Relaxed structures: ZnS

In ZnS, one S atom in 16 (site 2 of 2) was replaced by Sb, I or Bi. All runs used one cell of 32 atoms, in which the atoms and the lattice relaxed.

Sb substituting for S (site 2 of 2) in ZnS (P63mc), 1 in 16, spin-polarized, relaxed in r2SCAN:
{"group": "P3m1", "cell": {"a": 7.652, "c": 12.664}, "sites": [["S", "1b", "1/3", "2/3", 0.1883], ["S", "1b", "1/3", "2/3", 0.6855], ["S", "1c", "2/3", "1/3", 0.9385], ["S", "3d", 0.1674, 0.3348, 0.9369], ["S", "3d", 0.3376, 0.1688, 0.6931], ["S", "3d", 0.3384, 0.1692, 0.1807], ["S", "3d", 0.5003, 0.0006, 0.4365], ["Sb", "1a", 0, 0, 0.4324], ["Zn", "1a", 0, 0, 0.2336], ["Zn", "1b", "1/3", "2/3", 0.0021], ["Zn", "1b", "1/3", "2/3", 0.4998], ["Zn", "1c", "2/3", "1/3", 0.7573], ["Zn", "3d", 0.1678, 0.3355, 0.7513], ["Zn", "3d", 0.3343, 0.1671, 0.9973], ["Zn", "3d", 0.3543, 0.1772, 0.5102], ["Zn", "3d", 0.5013, 0.0026, 0.2481]]}

Sb substituting for S (site 2 of 2) in ZnS (P63mc), 1 in 16, spin-polarized, relaxed in PBEsol:
{"group": "P3m1", "cell": {"a": 7.601, "c": 12.589}, "sites": [["S", "1b", "1/3", "2/3", 0.1883], ["S", "1b", "1/3", "2/3", 0.6854], ["S", "1c", "2/3", "1/3", 0.9387], ["S", "3d", 0.1674, 0.3349, 0.9369], ["S", "3d", 0.3375, 0.1688, 0.6931], ["S", "3d", 0.3385, 0.1693, 0.1807], ["S", "3d", 0.5002, 0.0004, 0.4363], ["Sb", "1a", 0, 0, 0.4321], ["Zn", "1a", 0, 0, 0.233], ["Zn", "1b", "1/3", "2/3", 0.0023], ["Zn", "1b", "1/3", "2/3", 0.4999], ["Zn", "1c", "2/3", "1/3", 0.7574], ["Zn", "3d", 0.1678, 0.3356, 0.7513], ["Zn", "3d", 0.3342, 0.1671, 0.9973], ["Zn", "3d", 0.3545, 0.1773, 0.5104], ["Zn", "3d", 0.5012, 0.0025, 0.2483]]}

I substituting for S (site 2 of 2) in ZnS (P63mc), 1 in 16, relaxed in r2SCAN (doubtful: the cell, or its vacuum, may be too small for this result):
{"group": "P3m1", "cell": {"a": 7.683, "c": 12.655}, "sites": [["I", "1a", 0, 0, 0.446], ["S", "1b", "1/3", "2/3", 0.1815], ["S", "1b", "1/3", "2/3", 0.686], ["S", "1c", "2/3", "1/3", 0.9414], ["S", "3d", 0.0123, 0.5061, 0.4294], ["S", "3d", 0.1668, 0.3336, 0.9365], ["S", "3d", 0.335, 0.1675, 0.1832], ["S", "3d", 0.3356, 0.1678, 0.6939], ["Zn", "1a", 0, 0, 0.2347], ["Zn", "1b", "1/3", "2/3", 0.5008], ["Zn", "1b", "1/3", "2/3", 0.997], ["Zn", "1c", "2/3", "1/3", 0.7578], ["Zn", "3d", 0.0026, 0.5013, 0.2445], ["Zn", "3d", 0.1671, 0.3342, 0.7506], ["Zn", "3d", 0.3322, 0.1661, 0.9978], ["Zn", "3d", 0.421, 0.2105, 0.5157]]}

I substituting for S (site 2 of 2) in ZnS (P63mc), 1 in 16, relaxed in PBEsol (doubtful: the cell, or its vacuum, may be too small for this result):
{"group": "P3m1", "cell": {"a": 7.639, "c": 12.574}, "sites": [["I", "1a", 0, 0, 0.4455], ["S", "1b", "1/3", "2/3", 0.1825], ["S", "1b", "1/3", "2/3", 0.6866], ["S", "1c", "2/3", "1/3", 0.9408], ["S", "3d", 0.011, 0.5055, 0.4307], ["S", "3d", 0.1668, 0.3337, 0.9367], ["S", "3d", 0.3355, 0.1677, 0.6933], ["S", "3d", 0.3359, 0.1679, 0.1834], ["Zn", "1a", 0, 0, 0.2323], ["Zn", "1b", "1/3", "2/3", 0.5018], ["Zn", "1b", "1/3", "2/3", 0.9974], ["Zn", "1c", "2/3", "1/3", 0.7569], ["Zn", "3d", 0.0024, 0.5012, 0.2449], ["Zn", "3d", 0.1671, 0.3343, 0.7509], ["Zn", "3d", 0.3325, 0.1662, 0.9977], ["Zn", "3d", 0.4111, 0.2055, 0.5145]]}

Bi substituting for S (site 2 of 2) in ZnS (P63mc), 1 in 16, spin-polarized, relaxed in r2SCAN:
{"group": "P3m1", "cell": {"a": 7.664, "c": 12.695}, "sites": [["Bi", "1a", 0, 0, 0.4308], ["S", "1b", "1/3", "2/3", 0.1885], ["S", "1b", "1/3", "2/3", 0.6855], ["S", "1c", "2/3", "1/3", 0.9387], ["S", "3d", 0.1675, 0.335, 0.937], ["S", "3d", 0.3381, 0.1691, 0.6943], ["S", "3d", 0.3398, 0.1699, 0.1797], ["S", "3d", 0.5003, 0.0005, 0.4365], ["Zn", "1a", 0, 0, 0.2279], ["Zn", "1b", "1/3", "2/3", 0.0024], ["Zn", "1b", "1/3", "2/3", 0.4999], ["Zn", "1c", "2/3", "1/3", 0.7583], ["Zn", "3d", 0.168, 0.3359, 0.7515], ["Zn", "3d", 0.3346, 0.1673, 0.9967], ["Zn", "3d", 0.3597, 0.1798, 0.5121], ["Zn", "3d", 0.5013, 0.0026, 0.2482]]}

Bi substituting for S (site 2 of 2) in ZnS (P63mc), 1 in 16, spin-polarized, relaxed in PBEsol:
{"group": "P3m1", "cell": {"a": 7.612, "c": 12.621}, "sites": [["Bi", "1a", 0, 0, 0.4302], ["S", "1b", "1/3", "2/3", 0.1885], ["S", "1b", "1/3", "2/3", 0.6854], ["S", "1c", "2/3", "1/3", 0.9388], ["S", "3d", 0.1675, 0.3351, 0.9369], ["S", "3d", 0.338, 0.169, 0.6943], ["S", "3d", 0.34, 0.17, 0.1797], ["S", "3d", 0.5001, 0.0002, 0.4363], ["Zn", "1a", 0, 0, 0.2269], ["Zn", "1b", "1/3", "2/3", 0.0025], ["Zn", "1b", "1/3", "2/3", 0.5001], ["Zn", "1c", "2/3", "1/3", 0.7584], ["Zn", "3d", 0.168, 0.336, 0.7515], ["Zn", "3d", 0.3345, 0.1673, 0.9967], ["Zn", "3d", 0.3601, 0.1801, 0.5124], ["Zn", "3d", 0.5012, 0.0024, 0.2484]]}
